Relaxed structures: CdHgTe2

One point defect at a time was put into CdHgTe2: Hg vacancy (site 1 of 2); Hg vacancy (site 2 of 2). The perfect cell has 32 atoms. Its lattice was held, and the atoms relaxed.

CdHgTe2 (R3m), relaxed in PBEsol (VASP):
{"group": "R3m", "cell": {"a": 4.604, "c": 45.006}, "sites": [["Cd", "3a", 0, 0, 0.2501], ["Cd", "3a", 0, 0, 0], ["Hg", "3a", 0, 0, 0.5001], ["Hg", "3a", 0, 0, 0.75], ["Te", "3a", 0, 0, 0.1876], ["Te", "3a", 0, 0, 0.4376], ["Te", "3a", 0, 0, 0.6872], ["Te", "3a", 0, 0, 0.9374]]}

A neutral Hg vacancy (site 1 of 2) in CdHgTe2 (R3m), 32-atom cell, relaxed in PBEsol (VASP):
{"group": "R3m", "cell": {"a": 9.209, "c": 45.006}, "sites": [["Cd", "3a", 0, 0, 0.2517], ["Cd", "3a", 0, 0, 0.5002], ["Cd", "9b", 0.0006, 0.5003, 0.5007], ["Cd", "9b", 0.0012, 0.5006, 0.2529], ["Hg", "3a", 0, 0, 0.7485], ["Hg", "9b", 0.0193, 0.5097, 0.7487], ["Hg", "9b", 0.1764, 0.3529, 0.3307], ["Te", "3a", 0, 0, 0.0541], ["Te", "3a", 0, 0, 0.3143], ["Te", "3a", 0, 0, 0.5635], ["Te", "3a", 0, 0, 0.8122], ["Te", "9b", 0.0009, 0.5005, 0.5635], ["Te", "9b", 0.0012, 0.5006, 0.812], ["Te", "9b", 0.0031, 0.5015, 0.0616], ["Te", "9b", 0.1806, 0.3611, 0.6485]]}

A neutral Hg vacancy (site 2 of 2) in CdHgTe2 (R3m), 32-atom cell, relaxed in PBEsol (VASP):
{"group": "R3m", "cell": {"a": 9.209, "c": 45.006}, "sites": [["Cd", "3a", 0, 0, 0.7496], ["Cd", "3a", 0, 0, 0.9988], ["Cd", "9b", 0.0156, 0.5078, 0.9983], ["Cd", "9b", 0.1668, 0.3337, 0.0835], ["Hg", "3a", 0, 0, 0.5021], ["Hg", "9b", 0.0023, 0.5011, 0.5035], ["Hg", "9b", 0.1763, 0.3526, 0.5813], ["Te", "3a", 0, 0, 0.0622], ["Te", "3a", 0, 0, 0.3053], ["Te", "3a", 0, 0, 0.5642], ["Te", "3a", 0, 0, 0.8131], ["Te", "9b", 0.0009, 0.5004, 0.0618], ["Te", "9b", 0.0009, 0.5004, 0.813], ["Te", "9b", 0.0022, 0.5011, 0.3119], ["Te", "9b", 0.1802, 0.3604, 0.8983]]}
